Relaxed structures: TaSe2

In TaSe2, one Ta atom in 8 (site 1 of 2) was replaced by Ti, Cr or W. All runs used one cell of 24 atoms, in which the atoms and the lattice relaxed.

TaSe2 (R3m), relaxed in rVV10:
{"group": "R3m", "cell": {"a": 3.515, "c": 38.167}, "sites": [["Se", "3a", 0, 0, 0.2893], ["Se", "3a", 0, 0, 0.4562], ["Se", "3a", 0, 0, 0.5444], ["Se", "3a", 0, 0, 0.7104], ["Ta", "3a", 0, 0, 0.8337], ["Ta", "3a", 0, 0, 0.9998]]}

Ti substituting for Ta (site 1 of 2) in TaSe2 (R3m), 1 in 8, relaxed in rVV10:
{"group": "R3m", "cell": {"a": 7.042, "c": 38.058}, "sites": [["Se", "3a", 0, 0, 0.2891], ["Se", "3a", 0, 0, 0.4546], ["Se", "3a", 0, 0, 0.5462], ["Se", "3a", 0, 0, 0.7105], ["Se", "9b", 0.0036, 0.5018, 0.7095], ["Se", "9b", 0.1677, 0.3354, 0.7901], ["Se", "9b", 0.1679, 0.3357, 0.8772], ["Se", "9b", 0.1685, 0.3369, 0.6234], ["Ta", "3a", 0, 0, 0.8338], ["Ta", "9b", 0, 0.5, 0.9998], ["Ta", "9b", 0.1731, 0.3463, 0.1671], ["Ti", "3a", 0, 0, 0.9997]]}

Cr substituting for Ta (site 1 of 2) in TaSe2 (R3m), 1 in 8, spin-polarized, relaxed in rVV10:
{"group": "R3m", "cell": {"a": 7.037, "c": 38.09}, "sites": [["Cr", "3a", 0, 0, 0.0003], ["Se", "3a", 0, 0, 0.2897], ["Se", "3a", 0, 0, 0.4569], ["Se", "3a", 0, 0, 0.5425], ["Se", "3a", 0, 0, 0.7108], ["Se", "9b", 0.0073, 0.5036, 0.7093], ["Se", "9b", 0.1677, 0.3354, 0.7883], ["Se", "9b", 0.1682, 0.3363, 0.8775], ["Se", "9b", 0.1703, 0.3407, 0.6245], ["Ta", "3a", 0, 0, 0.166], ["Ta", "9b", 0.1667, 0.3335, 0.3336], ["Ta", "9b", 0.1732, 0.3464, 0.4996]]}

W substituting for Ta (site 1 of 2) in TaSe2 (R3m), 1 in 8, relaxed in rVV10:
{"group": "R3m", "cell": {"a": 6.996, "c": 38.166}, "sites": [["Se", "3a", 0, 0, 0.289], ["Se", "3a", 0, 0, 0.4564], ["Se", "3a", 0, 0, 0.5443], ["Se", "3a", 0, 0, 0.7106], ["Se", "9b", 0.0003, 0.5002, 0.456], ["Se", "9b", 0.0007, 0.5004, 0.5447], ["Se", "9b", 0.0031, 0.5016, 0.7102], ["Se", "9b", 0.1681, 0.3362, 0.6227], ["Ta", "3a", 0, 0, 0.8337], ["Ta", "9b", 0.0002, 0.5001, 0.9998], ["Ta", "9b", 0.0026, 0.5013, 0.8338], ["W", "3a", 0, 0, 0.9997]]}
